Tb2FeIr5B2 (P4/mbm)

The starting structure is that of Sc2FeIr5B2 (P4/mbm), with Sc replaced by Tb.

Method
VASP relaxed the atoms and the lattice in PBE, with PBE PAW potentials (B, Fe_pv, Tb_3, Ir), a 520 eV cutoff, Gaussian smearing of 0.1 eV and 3×3×9 k-points along the computed cell's own vectors. The spins are collinear and spin–orbit coupling is left out, so no moment has an orbital part. An atom's moment is the part within a sphere round it, so the atoms' moments needn't add up to the cell's. In a test, such moments on V to Ni lay typically 0.2 to 0.4 μB from measured ordered moments. In a test, a search of spin orders like the one below ended with antiparallel spins for three in four known antiferromagnets, and with parallel ones for seven in eight ferromagnets.

Computing times, on virtual CPUs of a shared server
Method | k-points | Work | Runs | Total CPU time
PBE (VASP) | 3×3×9 | 1 cell of 20 atoms, relaxed | 4 | 85 min
A total includes any relaxation, mostly from another method's geometry, and further runs for band edges, spin states, other properties or references, whose cells and meshes can differ.

The 4f electrons of Tb are frozen in the core, as in Tb³⁺, so no computed moment includes theirs. By Hund's rules the free ion has 9 μB, from spin and orbit together, and a crystal's field can lower that. The PBE formation energy is against the pure elements, each relaxed by the same method, and has no fitted corrections. In a test on known compounds, such values lay typically 0.05 eV per atom from measured enthalpies, and over 0.18 in one case of ten. It doesn't show whether the crystal is stable against other compounds.

Structure
The crystal is tetragonal, P4/mbm (No. 127), with a = 9.587 Å, c = 3.167 Å. These and the sites are of the conventional cell, and the computed one has 20 atoms.

Element | Site | Position | Spin moment in PBE, without the 4f electrons of Tb (μB)
B | 4g | 0.1217, 0.3783, 0 | 0.01
Fe | 2a | 0, 0, 0 | 3.19
Tb | 4g | 0.3225, 0.1775, 0 | −0.02
Ir | 2c | 0, 1/2, 1/2 | 0.02
Ir | 8j | 0.0676, 0.2188, 1/2 | 0.26

Results
Property | Method and value
Net spin moment of the 20-atom cell, without the 4f electrons of Tb | PBE gives 8.62 μB
Formation energy | PBE gives −0.587 eV/atom
Volume | PBE gives 14.55 Å³ per atom

In PBE the state given has parallel spins, and no gap or one of under 0.1 eV. Its spins started with sizes of 3 μB on Fe. The crystal was first relaxed from a start with parallel spins, and one other pattern of signs was then tried at that geometry. The first state is the one given. The other had antiparallel spins that cancel, and lay 35 meV per atom of Fe above it. An order that wasn't tried may lie lower. The relaxation kept the symmetry of the atoms and their starting spins. Any distortions of under 0.02 Å were then averaged out.